Relaxed structures: AgInTe2

Films of AgInTe2 with (11-20) faces were cut to different thicknesses. Each has the bulk's composition, and bare surfaces. The in-plane lattice was held at the bulk's, and all atoms relaxed.

The (11-20) surface of AgInTe2 (R3m), 4.6 Å film, relaxed in PBEsol (Quantum ESPRESSO):
8
Lattice="7.7902 -0.0002 0 -2.6903 7.4593 0 0 0 15.289" pbc="T T F"
Te 6.314 1.324 6.01
Te 1.044 4.625 6.568
In 1.718 7.25 7.193
Ag 6.295 3.585 7.464
Ag 4.949 7.314 7.825
In 3.063 3.52 8.096
Te 2.389 0.895 8.721
Te 4.968 5.053 9.279

The (11-20) surface of AgInTe2 (R3m), 6.9 Å film, relaxed in PBEsol (Quantum ESPRESSO):
12
Lattice="7.7902 -0.0002 0 -2.6903 7.4593 0 0 0 17.5779" pbc="T T F"
Te 6.483 1.017 6.142
Te 1.2 4.547 6.459
In 1.593 7.216 7.044
Ag -1.206 3.45 7.281
Ag 7.011 0.547 8.789
Te 2.315 0.936 8.789
In 2.664 3.84 8.789
Te 5.09 5.105 8.789
Ag -1.206 3.45 10.297
In 1.593 7.216 10.534
Te 1.2 4.547 11.119
Te 6.483 1.017 11.436

The (11-20) surface of AgInTe2 (R3m), 9.2 Å film, relaxed in PBEsol (Quantum ESPRESSO):
16
Lattice="7.7902 -0.0002 0 -2.6903 7.4593 0 0 0 19.8669" pbc="T T F"
Te 6.502 1.146 5.966
Te 1.197 4.635 6.55
In 1.812 7.283 7.197
Ag -1.216 3.476 7.3
Ag 7.3 0.11 8.386
Te 2.358 0.843 8.776
In 2.602 3.728 8.77
Te 5.084 4.885 9.033
Te 6.429 1.156 10.834
Te 1.013 4.573 11.091
In 1.257 7.457 11.097
Ag 5.955 3.84 11.481
Ag -2.562 7.205 12.567
In 3.157 3.554 12.67
Te 2.542 0.906 13.316
Te 5.157 4.875 13.901
